Relaxed structures: Cd2As2O7

Films of Cd2As2O7 with (110) faces were cut to different thicknesses. Each has the bulk's composition, and bare surfaces. The in-plane lattice was held at the bulk's, and all atoms relaxed.

Cd2As2O7 (C2/m), relaxed in PBE (GPAW):
{"group": "C2/m", "cell": {"a": 7.114, "b": 9.216, "c": 4.951, "beta": 102.2}, "sites": [["As", "4i", 0.2269, 0, 0.9079], ["Cd", "4h", 0, 0.3045, 0.5], ["O", "2a", 0, 0, 0], ["O", "4i", 0.112, 0.5, 0.7826], ["O", "8j", 0.235, 0.1555, 0.7213]]}

The (110) surface of Cd2As2O7 (C2/m), 5.6 Å film, relaxed in PBE (GPAW):
11
Lattice="4.9505 0 0 -0.7516 5.7722 0 0 0 17.3343" pbc="T T F"
O 3.189 2.439 6.422
O 0.064 4.68 6.442
Cd 1.847 0.776 7.097
As 4.29 3.397 7.31
O 0.472 2.323 8.077
O 3.447 4.188 8.667
O 2.224 0.28 9.257
As 2.605 4.978 10.024
Cd 0.848 1.827 10.238
O 4.457 0.164 10.913
O 1.88 3.695 10.892

The (110) surface of Cd2As2O7 (C2/m), 11.1 Å film, relaxed in PBE (GPAW):
22
Lattice="4.9505 0 0 -0.7516 5.7722 0 0 0 22.8847" pbc="T T F"
O 3.22 2.396 6.373
O -0.181 4.806 6.686
Cd 1.769 0.866 7.111
As 4.182 3.371 7.398
O 0.429 2.375 8.161
O 3.044 3.782 8.74
O 2.53 0.534 9.17
As 2.656 5.048 9.939
Cd 1.007 1.968 10.35
O 4.056 5.697 10.665
O 1.725 4.067 10.989
O 4.418 2.724 11.896
O 2.087 1.093 12.22
Cd 0.186 4.823 12.535
As 3.487 1.743 12.945
O 4.365 0.484 13.715
O 3.099 3.009 14.144
O 0.764 4.415 14.724
As 1.961 3.42 15.487
Cd 0.176 0.152 15.774
O 1.374 1.985 16.199
O 2.923 4.395 16.512

The (110) surface of Cd2As2O7 (C2/m), 16.7 Å film, relaxed in PBE (GPAW):
33
Lattice="4.9505 0 0 -0.7516 5.7722 0 0 0 28.4351" pbc="T T F"
O 3.215 2.405 6.372
O -0.195 4.813 6.676
Cd 1.763 0.868 7.091
As 4.181 3.377 7.396
O 0.438 2.383 8.149
O 3.081 3.768 8.772
O 2.523 0.515 9.137
As 2.651 5.056 9.939
Cd 0.991 1.984 10.342
O 4.053 5.717 10.659
O 1.73 4.049 10.979
O 2.229 0.987 12.036
O 4.453 2.755 12.052
Cd 0.212 4.867 12.53
As 3.496 1.663 12.954
O 4.43 0.469 13.756
O 2.696 2.603 14.218
O 0.962 4.737 14.679
As 1.895 3.543 15.481
Cd 0.229 0.339 15.905
O 0.939 2.451 16.383
O 3.163 4.219 16.399
O 3.662 1.157 17.456
O 0.587 5.261 17.777
Cd 4.401 3.222 18.093
As 2.74 0.15 18.496
O 2.869 4.691 19.298
O 2.31 1.437 19.663
O 0.003 2.823 20.286
As 1.211 1.829 21.039
Cd 3.628 4.337 21.344
O 0.636 0.393 21.76
O 2.176 2.8 22.064
